Relaxed structures: C7H3ClN2O2

Biaxial strain was applied to C7H3ClN2O2 in the (001) plane. Positive strain is tensile. The atoms and the rest of the lattice relaxed, so that the only stress is the imposed one.

C7H3ClN2O2 (P-1), relaxed in r2SCAN+rVV10 (our DFT code):
{"group": "P-1", "cell": {"a": 6.982, "b": 7.464, "c": 7.665, "alpha": 110.52, "beta": 105.29, "gamma": 90.72}, "sites": [["C", "2i", 0.0865, 0.07, 0.2894], ["C", "2i", 0.2863, 0.1597, 0.3864], ["C", "2i", 0.3214, 0.6686, 0.4252], ["C", "2i", 0.363, 0.2011, 0.5856], ["C", "2i", 0.3988, 0.7151, 0.6244], ["C", "2i", 0.4054, 0.2022, 0.2815], ["C", "2i", 0.4432, 0.7103, 0.3229], ["Cl", "2i", 0.0763, 0.574, 0.3124], ["H", "2i", 0.2746, 0.167, 0.6693], ["H", "2i", 0.3049, 0.6889, 0.7067], ["H", "2i", 0.3451, 0.1682, 0.1266], ["N", "2i", 0.075, 0.0051, 0.7895], ["N", "2i", 0.3725, 0.6602, 0.1127], ["O", "2i", 0.2937, 0.4959, 0.0127], ["O", "2i", 0.4019, 0.7845, 0.0502]]}

C7H3ClN2O2 (P-1), +0.75% biaxial strain in the (001) plane, relaxed in HSE06+D3 (VASP):
{"group": "P-1", "cell": {"a": 7.243, "b": 7.706, "c": 7.786, "alpha": 110.71, "beta": 92.7, "gamma": 106.08}, "sites": [["C", "2i", 0.0822, 0.2922, 0.0687], ["C", "2i", 0.2801, 0.3863, 0.1569], ["C", "2i", 0.3326, 0.4297, 0.673], ["C", "2i", 0.3616, 0.5863, 0.2027], ["C", "2i", 0.3917, 0.2784, 0.1944], ["C", "2i", 0.4155, 0.6298, 0.7235], ["C", "2i", 0.4472, 0.3245, 0.7099], ["Cl", "2i", 0.093, 0.3216, 0.579], ["H", "2i", 0.2786, 0.6721, 0.172], ["H", "2i", 0.3277, 0.7147, 0.7004], ["H", "2i", 0.328, 0.1226, 0.1572], ["N", "2i", 0.0777, 0.7831, 0.0044], ["N", "2i", 0.3704, 0.1137, 0.657], ["O", "2i", 0.2915, 0.0144, 0.4963], ["O", "2i", 0.3941, 0.0499, 0.7765]]}

C7H3ClN2O2 (P-1), +0.75% biaxial strain in the (001) plane, relaxed in rVV10 (our DFT code):
{"group": "P-1", "cell": {"a": 7.152, "b": 7.488, "c": 7.699, "alpha": 110.93, "beta": 105.61, "gamma": 92.78}, "sites": [["C", "2i", 0.0754, 0.072, 0.2854], ["C", "2i", 0.277, 0.1594, 0.3824], ["C", "2i", 0.3268, 0.6719, 0.4281], ["C", "2i", 0.3566, 0.2028, 0.5834], ["C", "2i", 0.3956, 0.1983, 0.2764], ["C", "2i", 0.4069, 0.7205, 0.6289], ["C", "2i", 0.4477, 0.71, 0.3245], ["Cl", "2i", 0.0791, 0.5789, 0.3142], ["H", "2i", 0.2688, 0.1712, 0.6679], ["H", "2i", 0.3143, 0.6978, 0.7127], ["H", "2i", 0.3336, 0.1626, 0.1202], ["N", "2i", 0.0885, 0.0012, 0.7929], ["N", "2i", 0.3729, 0.6571, 0.1117], ["O", "2i", 0.2893, 0.488, 0.0084], ["O", "2i", 0.4024, 0.7837, 0.0492]]}

C7H3ClN2O2 (P-1), +0.75% biaxial strain in the (001) plane, relaxed in r2SCAN+D3(BJ) (our DFT code):
{"group": "P-1", "cell": {"a": 7.155, "b": 7.537, "c": 7.682, "alpha": 110.91, "beta": 105.36, "gamma": 92.31}, "sites": [["C", "2i", 0.0824, 0.0732, 0.2885], ["C", "2i", 0.2814, 0.16, 0.3855], ["C", "2i", 0.3286, 0.6712, 0.4247], ["C", "2i", 0.3585, 0.2014, 0.585], ["C", "2i", 0.3993, 0.2006, 0.281], ["C", "2i", 0.4064, 0.7182, 0.6243], ["C", "2i", 0.4489, 0.7114, 0.3227], ["Cl", "2i", 0.0855, 0.578, 0.3119], ["H", "2i", 0.2712, 0.1688, 0.6684], ["H", "2i", 0.3139, 0.6936, 0.7064], ["H", "2i", 0.3392, 0.1662, 0.1259], ["N", "2i", 0.0789, 0.9988, 0.7897], ["N", "2i", 0.3779, 0.6615, 0.1118], ["O", "2i", 0.2934, 0.4983, 0.0092], ["O", "2i", 0.4126, 0.7851, 0.0518]]}

C7H3ClN2O2 (P-1), +0.75% biaxial strain in the (001) plane, relaxed in r2SCAN+rVV10 (our DFT code):
{"group": "P-1", "cell": {"a": 7.046, "b": 7.506, "c": 7.666, "alpha": 111.04, "beta": 105.26, "gamma": 91.12}, "sites": [["C", "2i", 0.0856, 0.0704, 0.2895], ["C", "2i", 0.2848, 0.1596, 0.3864], ["C", "2i", 0.3242, 0.6692, 0.425], ["C", "2i", 0.3621, 0.2014, 0.5861], ["C", "2i", 0.4022, 0.7163, 0.6247], ["C", "2i", 0.4027, 0.2014, 0.2811], ["C", "2i", 0.4447, 0.7102, 0.3223], ["Cl", "2i", 0.08, 0.5747, 0.3123], ["H", "2i", 0.2747, 0.168, 0.6701], ["H", "2i", 0.3092, 0.6906, 0.7074], ["H", "2i", 0.342, 0.167, 0.1258], ["N", "2i", 0.0756, 0.0041, 0.7888], ["N", "2i", 0.3733, 0.6596, 0.1114], ["O", "2i", 0.2933, 0.4953, 0.0098], ["O", "2i", 0.4033, 0.7837, 0.0501]]}

C7H3ClN2O2 (P-1), +1.5% biaxial strain in the (001) plane, relaxed in HSE06+D3 (VASP):
{"group": "P-1", "cell": {"a": 7.297, "b": 7.714, "c": 7.843, "alpha": 111.39, "beta": 92.7, "gamma": 106.51}, "sites": [["C", "2i", 0.0791, 0.2936, 0.0663], ["C", "2i", 0.2767, 0.386, 0.1547], ["C", "2i", 0.3368, 0.4333, 0.6739], ["C", "2i", 0.3619, 0.5873, 0.2038], ["C", "2i", 0.3842, 0.2753, 0.1896], ["C", "2i", 0.4233, 0.6346, 0.7276], ["C", "2i", 0.4474, 0.3253, 0.7082], ["Cl", "2i", 0.0979, 0.3265, 0.5784], ["H", "2i", 0.2818, 0.6752, 0.1755], ["H", "2i", 0.3176, 0.1186, 0.1501], ["H", "2i", 0.3388, 0.7216, 0.706], ["N", "2i", 0.0809, 0.7804, 0.0065], ["N", "2i", 0.3659, 0.1129, 0.651], ["O", "2i", 0.2925, 0.0144, 0.4882], ["O", "2i", 0.3802, 0.0474, 0.7693]]}

C7H3ClN2O2 (P-1), +1.5% biaxial strain in the (001) plane, relaxed in rVV10 (our DFT code):
{"group": "P-1", "cell": {"a": 7.204, "b": 7.543, "c": 7.699, "alpha": 111.4, "beta": 105.75, "gamma": 92.78}, "sites": [["C", "2i", 0.0749, 0.072, 0.2862], ["C", "2i", 0.2758, 0.159, 0.3827], ["C", "2i", 0.3296, 0.6726, 0.428], ["C", "2i", 0.3565, 0.2029, 0.5843], ["C", "2i", 0.3925, 0.1972, 0.276], ["C", "2i", 0.4109, 0.7218, 0.6295], ["C", "2i", 0.4486, 0.7101, 0.3237], ["Cl", "2i", 0.083, 0.5796, 0.3145], ["H", "2i", 0.2702, 0.1719, 0.6693], ["H", "2i", 0.3197, 0.6996, 0.7138], ["H", "2i", 0.3297, 0.161, 0.1193], ["N", "2i", 0.0884, 0.0007, 0.7912], ["N", "2i", 0.3725, 0.6566, 0.1102], ["O", "2i", 0.2888, 0.488, 0.0058], ["O", "2i", 0.4012, 0.7825, 0.0482]]}

C7H3ClN2O2 (P-1), +1.5% biaxial strain in the (001) plane, relaxed in r2SCAN+D3(BJ) (our DFT code):
{"group": "P-1", "cell": {"a": 7.207, "b": 7.593, "c": 7.683, "alpha": 111.39, "beta": 105.44, "gamma": 92.31}, "sites": [["C", "2i", 0.0821, 0.0735, 0.2888], ["C", "2i", 0.2802, 0.1598, 0.3856], ["C", "2i", 0.3314, 0.6721, 0.4243], ["C", "2i", 0.358, 0.2015, 0.5855], ["C", "2i", 0.3966, 0.1998, 0.2806], ["C", "2i", 0.4099, 0.7194, 0.6245], ["C", "2i", 0.4502, 0.7117, 0.3219], ["Cl", "2i", 0.0895, 0.5792, 0.3117], ["H", "2i", 0.2719, 0.1693, 0.6692], ["H", "2i", 0.3186, 0.6952, 0.707], ["H", "2i", 0.3361, 0.1651, 0.1252], ["N", "2i", 0.0786, 0.998, 0.7888], ["N", "2i", 0.3784, 0.6618, 0.1105], ["O", "2i", 0.2931, 0.4994, 0.0066], ["O", "2i", 0.4133, 0.7846, 0.0513]]}

C7H3ClN2O2 (P-1), +1.5% biaxial strain in the (001) plane, relaxed in r2SCAN+rVV10 (our DFT code):
{"group": "P-1", "cell": {"a": 7.098, "b": 7.562, "c": 7.662, "alpha": 111.57, "beta": 105.27, "gamma": 91.12}, "sites": [["C", "2i", 0.0849, 0.0716, 0.2891], ["C", "2i", 0.2833, 0.1599, 0.386], ["C", "2i", 0.3274, 0.6705, 0.4243], ["C", "2i", 0.3609, 0.2012, 0.5862], ["C", "2i", 0.4002, 0.2013, 0.2808], ["C", "2i", 0.4057, 0.7171, 0.6246], ["C", "2i", 0.4468, 0.7112, 0.3216], ["Cl", "2i", 0.0844, 0.5769, 0.3117], ["H", "2i", 0.2742, 0.1681, 0.6701], ["H", "2i", 0.3136, 0.6917, 0.7073], ["H", "2i", 0.3394, 0.1671, 0.1251], ["N", "2i", 0.0756, 0.0021, 0.7888], ["N", "2i", 0.3753, 0.6615, 0.1102], ["O", "2i", 0.2927, 0.4988, 0.0066], ["O", "2i", 0.4076, 0.7848, 0.0505]]}

C7H3ClN2O2 (P-1), +2.25% biaxial strain in the (001) plane, relaxed in HSE06+D3 (VASP):
{"group": "P-1", "cell": {"a": 7.351, "b": 7.712, "c": 7.9, "alpha": 111.77, "beta": 92.68, "gamma": 106.74}, "sites": [["C", "2i", 0.078, 0.2946, 0.0656], ["C", "2i", 0.2749, 0.3864, 0.1538], ["C", "2i", 0.3402, 0.434, 0.6748], ["C", "2i", 0.3619, 0.5884, 0.2037], ["C", "2i", 0.3799, 0.2744, 0.1879], ["C", "2i", 0.4284, 0.636, 0.7293], ["C", "2i", 0.4483, 0.3247, 0.7083], ["Cl", "2i", 0.1023, 0.328, 0.5791], ["H", "2i", 0.2836, 0.6772, 0.1761], ["H", "2i", 0.3119, 0.1171, 0.1478], ["H", "2i", 0.3458, 0.724, 0.7083], ["N", "2i", 0.0812, 0.7787, 0.0069], ["N", "2i", 0.365, 0.1115, 0.6503], ["O", "2i", 0.2918, 0.0123, 0.4879], ["O", "2i", 0.3777, 0.0459, 0.7676]]}

C7H3ClN2O2 (P-1), +2.25% biaxial strain in the (001) plane, relaxed in rVV10 (our DFT code):
{"group": "P-1", "cell": {"a": 7.257, "b": 7.598, "c": 7.699, "alpha": 111.82, "beta": 105.88, "gamma": 92.77}, "sites": [["C", "2i", 0.0749, 0.0718, 0.287], ["C", "2i", 0.2749, 0.1585, 0.3831], ["C", "2i", 0.3323, 0.6732, 0.4275], ["C", "2i", 0.3566, 0.2027, 0.5853], ["C", "2i", 0.3898, 0.1963, 0.2759], ["C", "2i", 0.4145, 0.7228, 0.6295], ["C", "2i", 0.4495, 0.7103, 0.3226], ["Cl", "2i", 0.087, 0.5801, 0.3143], ["H", "2i", 0.2716, 0.172, 0.6707], ["H", "2i", 0.3248, 0.7009, 0.7143], ["H", "2i", 0.3263, 0.1598, 0.1187], ["N", "2i", 0.0878, 0.0005, 0.7898], ["N", "2i", 0.3725, 0.6567, 0.1085], ["O", "2i", 0.2883, 0.4888, 0.0029], ["O", "2i", 0.4009, 0.7819, 0.0472]]}

C7H3ClN2O2 (P-1), +2.25% biaxial strain in the (001) plane, relaxed in r2SCAN+D3(BJ) (our DFT code):
{"group": "P-1", "cell": {"a": 7.26, "b": 7.648, "c": 7.687, "alpha": 111.99, "beta": 105.52, "gamma": 92.3}, "sites": [["C", "2i", 0.0813, 0.0737, 0.2886], ["C", "2i", 0.2787, 0.1593, 0.3854], ["C", "2i", 0.3345, 0.6735, 0.4237], ["C", "2i", 0.3571, 0.2012, 0.5858], ["C", "2i", 0.3938, 0.1987, 0.2803], ["C", "2i", 0.4135, 0.721, 0.6245], ["C", "2i", 0.452, 0.7124, 0.3212], ["Cl", "2i", 0.0937, 0.5809, 0.3111], ["H", "2i", 0.2719, 0.1696, 0.6696], ["H", "2i", 0.3233, 0.6972, 0.7072], ["H", "2i", 0.3329, 0.1638, 0.1244], ["N", "2i", 0.0788, 0.9972, 0.7886], ["N", "2i", 0.3797, 0.6625, 0.1092], ["O", "2i", 0.2922, 0.5013, 0.0035], ["O", "2i", 0.4164, 0.7844, 0.0513]]}

C7H3ClN2O2 (P-1), +2.25% biaxial strain in the (001) plane, relaxed in r2SCAN+rVV10 (our DFT code):
{"group": "P-1", "cell": {"a": 7.15, "b": 7.617, "c": 7.665, "alpha": 112.19, "beta": 105.36, "gamma": 91.11}, "sites": [["C", "2i", 0.0836, 0.0717, 0.2891], ["C", "2i", 0.2812, 0.1593, 0.3861], ["C", "2i", 0.3309, 0.6717, 0.4235], ["C", "2i", 0.3596, 0.2008, 0.5867], ["C", "2i", 0.3967, 0.2002, 0.2806], ["C", "2i", 0.41, 0.7186, 0.6244], ["C", "2i", 0.4489, 0.7119, 0.3206], ["Cl", "2i", 0.089, 0.5784, 0.3111], ["H", "2i", 0.2741, 0.1681, 0.6709], ["H", "2i", 0.3191, 0.6936, 0.7073], ["H", "2i", 0.3354, 0.1657, 0.1245], ["N", "2i", 0.0765, 0.0013, 0.7885], ["N", "2i", 0.3766, 0.6624, 0.1087], ["O", "2i", 0.292, 0.5006, 0.0032], ["O", "2i", 0.4103, 0.7847, 0.0502]]}

C7H3ClN2O2 (P-1), +2.25% biaxial strain in the (001) plane, other dimensions held, relaxed in HSE06+D3 (VASP):
{"group": "P-1", "cell": {"a": 7.352, "b": 7.758, "c": 7.902, "alpha": 110.98, "beta": 92.71, "gamma": 106.46}, "sites": [["C", "2i", 0.0808, 0.2957, 0.068], ["C", "2i", 0.2769, 0.3879, 0.1551], ["C", "2i", 0.3397, 0.432, 0.6759], ["C", "2i", 0.3603, 0.5876, 0.2032], ["C", "2i", 0.3847, 0.2783, 0.1896], ["C", "2i", 0.4244, 0.6318, 0.7287], ["C", "2i", 0.4504, 0.3251, 0.7101], ["Cl", "2i", 0.1027, 0.3263, 0.5816], ["H", "2i", 0.2801, 0.6746, 0.175], ["H", "2i", 0.3197, 0.1228, 0.1507], ["H", "2i", 0.3397, 0.7179, 0.7075], ["N", "2i", 0.0777, 0.7785, 0.0038], ["N", "2i", 0.3711, 0.1145, 0.6552], ["O", "2i", 0.2937, 0.0167, 0.4958], ["O", "2i", 0.3909, 0.0498, 0.7724]]}

C7H3ClN2O2 (P-1), +2.25% biaxial strain in the (001) plane, other dimensions held, relaxed in rVV10 (our DFT code):
{"group": "P-1", "cell": {"a": 7.259, "b": 7.599, "c": 7.733, "alpha": 110.77, "beta": 105.78, "gamma": 92.79}, "sites": [["C", "2i", 0.0768, 0.0748, 0.2891], ["C", "2i", 0.2761, 0.1603, 0.3853], ["C", "2i", 0.3324, 0.6741, 0.4262], ["C", "2i", 0.3553, 0.2031, 0.5855], ["C", "2i", 0.3929, 0.198, 0.2794], ["C", "2i", 0.4123, 0.7223, 0.6264], ["C", "2i", 0.4513, 0.7115, 0.3227], ["Cl", "2i", 0.0879, 0.5826, 0.3139], ["H", "2i", 0.269, 0.172, 0.6697], ["H", "2i", 0.3212, 0.7004, 0.7101], ["H", "2i", 0.3315, 0.1625, 0.1238], ["N", "2i", 0.085, 0.9967, 0.7886], ["N", "2i", 0.3771, 0.6611, 0.1109], ["O", "2i", 0.2896, 0.4966, 0.0072], ["O", "2i", 0.4109, 0.7856, 0.0496]]}

C7H3ClN2O2 (P-1), +2.25% biaxial strain in the (001) plane, other dimensions held, relaxed in r2SCAN+D3(BJ) (our DFT code):
{"group": "P-1", "cell": {"a": 7.262, "b": 7.649, "c": 7.722, "alpha": 110.9, "beta": 105.6, "gamma": 92.31}, "sites": [["C", "2i", 0.0842, 0.075, 0.2923], ["C", "2i", 0.281, 0.1602, 0.388], ["C", "2i", 0.3334, 0.6731, 0.4235], ["C", "2i", 0.3583, 0.2021, 0.587], ["C", "2i", 0.3965, 0.1993, 0.2833], ["C", "2i", 0.4115, 0.7206, 0.6227], ["C", "2i", 0.4513, 0.712, 0.3213], ["Cl", "2i", 0.0933, 0.5807, 0.3121], ["H", "2i", 0.2728, 0.1705, 0.6704], ["H", "2i", 0.3208, 0.6969, 0.705], ["H", "2i", 0.3365, 0.1645, 0.1287], ["N", "2i", 0.0753, 0.9956, 0.7845], ["N", "2i", 0.38, 0.6626, 0.1111], ["O", "2i", 0.2945, 0.5024, 0.0089], ["O", "2i", 0.4155, 0.7839, 0.0513]]}

C7H3ClN2O2 (P-1), +2.25% biaxial strain in the (001) plane, other dimensions held, relaxed in r2SCAN+rVV10 (our DFT code):
{"group": "P-1", "cell": {"a": 7.151, "b": 7.618, "c": 7.708, "alpha": 111.02, "beta": 105.49, "gamma": 91.12}, "sites": [["C", "2i", 0.0872, 0.0728, 0.2925], ["C", "2i", 0.2843, 0.1599, 0.3886], ["C", "2i", 0.3292, 0.6715, 0.423], ["C", "2i", 0.3613, 0.2014, 0.5876], ["C", "2i", 0.4005, 0.2005, 0.2838], ["C", "2i", 0.4069, 0.7183, 0.6222], ["C", "2i", 0.4478, 0.7116, 0.3208], ["Cl", "2i", 0.088, 0.578, 0.3114], ["H", "2i", 0.2752, 0.1688, 0.6711], ["H", "2i", 0.3154, 0.6933, 0.7044], ["H", "2i", 0.3404, 0.1662, 0.1291], ["N", "2i", 0.0724, 0.9997, 0.7848], ["N", "2i", 0.3768, 0.6624, 0.1107], ["O", "2i", 0.2946, 0.5016, 0.0091], ["O", "2i", 0.4093, 0.7842, 0.0501]]}
